Relaxed structures: Pd3AgTe

Films of Pd3AgTe with (010) faces were cut to different thicknesses. Each has the bulk's composition, and bare surfaces. Indices refer to the conventional cell of the ordered crystal (P21/m). The in-plane lattice was held at the bulk's, and all atoms relaxed.

Pd3AgTe (P21/m), relaxed in PBEsol:
{"group": "P2_1/m", "cell": {"a": 4.862, "b": 4.7, "c": 7.52, "beta": 106.04}, "sites": [["Ag", "2e", 0.4126, 0.75, 0.2033], ["Pd", "2e", 0.0063, 0.75, 0.3929], ["Pd", "2e", 0.1711, 0.25, 0.9991], ["Pd", "2e", 0.3937, 0.25, 0.3986], ["Te", "2e", 0.1765, 0.75, 0.7739]]}

The (010) surface of Pd3AgTe (P21/m), 4.7 Å film, relaxed in r2SCAN:
10
Lattice="7.5648 0.0438 0 -1.3227 4.7413 0 0 0 15.3502" pbc="T T F"
Ag 5.078 3.051 6.205
Te 0.639 4.31 6.382
Pd 4.537 0.336 6.565
Pd 2.285 2.229 6.615
Pd 7.172 1.183 6.959
Pd -0.93 3.602 8.392
Pd 3.957 2.556 8.735
Pd 1.705 4.449 8.786
Te 5.603 0.475 8.969
Ag 1.164 1.734 9.145

The (010) surface of Pd3AgTe (P21/m), 4.7 Å film, relaxed in PBEsol:
10
Lattice="7.5209 -0.001 0 -1.3427 4.6725 0 0 0 15.3502" pbc="T T F"
Ag 5.041 3.01 6.227
Te 0.583 4.214 6.409
Pd 4.497 0.321 6.574
Pd 2.274 2.187 6.616
Pd 7.138 1.139 6.927
Pd -0.96 3.533 8.423
Pd 3.904 2.485 8.735
Pd 1.681 4.35 8.777
Te 5.595 0.458 8.942
Ag 1.137 1.662 9.123

The (010) surface of Pd3AgTe (P21/m), 7.1 Å film, relaxed in r2SCAN:
15
Lattice="7.5648 0.0438 0 -1.3227 4.7413 0 0 0 17.7004" pbc="T T F"
Te 0.798 4.202 6.178
Ag 5.18 2.832 6.346
Pd 2.405 2.098 6.454
Pd 7.367 0.727 6.698
Pd 4.587 0.126 6.801
Te 5.84 0.938 8.85
Ag 1.077 1.833 8.85
Pd 3.74 2.657 8.85
Pd 6.361 3.57 8.85
Pd 1.378 4.475 8.85
Pd 4.587 0.126 10.899
Pd 7.367 0.727 11.003
Pd 2.405 2.098 11.247
Ag 5.18 2.832 11.354
Te 0.798 4.202 11.522

The (010) surface of Pd3AgTe (P21/m), 7.1 Å film, relaxed in PBEsol:
15
Lattice="7.5209 -0.001 0 -1.3427 4.6725 0 0 0 17.7004" pbc="T T F"
Ag 5.179 2.749 6.398
Pd 2.466 1.877 6.524
Te 0.592 3.844 6.521
Pd 3.21 4.662 6.595
Pd 7.245 0.839 6.69
Pd 2.921 0.008 8.85
Te 5.606 0.777 8.85
Ag 1.037 1.942 8.85
Pd 3.773 2.789 8.85
Pd -1.048 3.774 8.85
Pd 7.245 0.839 11.01
Pd 3.21 4.662 11.105
Pd 2.466 1.877 11.177
Te 0.592 3.844 11.179
Ag 5.179 2.749 11.303

The (010) surface of Pd3AgTe (P21/m), 9.4 Å film, relaxed in r2SCAN:
20
Lattice="7.5648 0.0438 0 -1.3227 4.7413 0 0 0 20.0506" pbc="T T F"
Ag 4.656 3.398 6.172
Te 0.266 4.605 6.293
Pd 4.116 0.688 6.495
Pd 6.845 1.608 6.747
Pd 1.92 2.554 6.708
Pd 6.277 4.051 8.356
Te 5.354 0.831 8.739
Pd 3.65 2.891 8.812
Pd 2.717 0.029 8.865
Ag 0.682 1.984 9.16
Ag 5.56 2.801 10.89
Pd 2.592 1.895 11.239
Pd 3.525 4.756 11.186
Te 0.888 3.954 11.312
Pd -0.035 0.734 11.695
Pd 4.322 2.231 13.342
Pd -0.603 3.177 13.304
Pd 2.126 4.097 13.556
Te 5.976 0.18 13.758
Ag 1.586 1.387 13.878

The (010) surface of Pd3AgTe (P21/m), 9.4 Å film, relaxed in PBEsol:
20
Lattice="7.5209 -0.001 0 -1.3427 4.6725 0 0 0 20.0506" pbc="T T F"
Ag 4.683 3.373 6.247
Te 0.234 4.501 6.375
Pd 4.12 0.677 6.526
Pd 1.963 2.518 6.706
Pd 6.846 1.572 6.765
Pd 6.24 3.97 8.476
Te 5.357 0.833 8.764
Pd 3.61 2.849 8.829
Pd 2.737 0.042 8.875
Ag 0.72 1.975 9.132
Ag 5.458 2.696 10.919
Pd 2.569 1.823 11.222
Pd 3.441 4.63 11.175
Te 0.821 3.839 11.286
Pd -0.062 0.702 11.575
Pd 4.216 2.154 13.345
Pd -0.668 3.1 13.286
Pd 2.059 3.995 13.525
Te 5.944 0.171 13.675
Ag 1.495 1.299 13.804
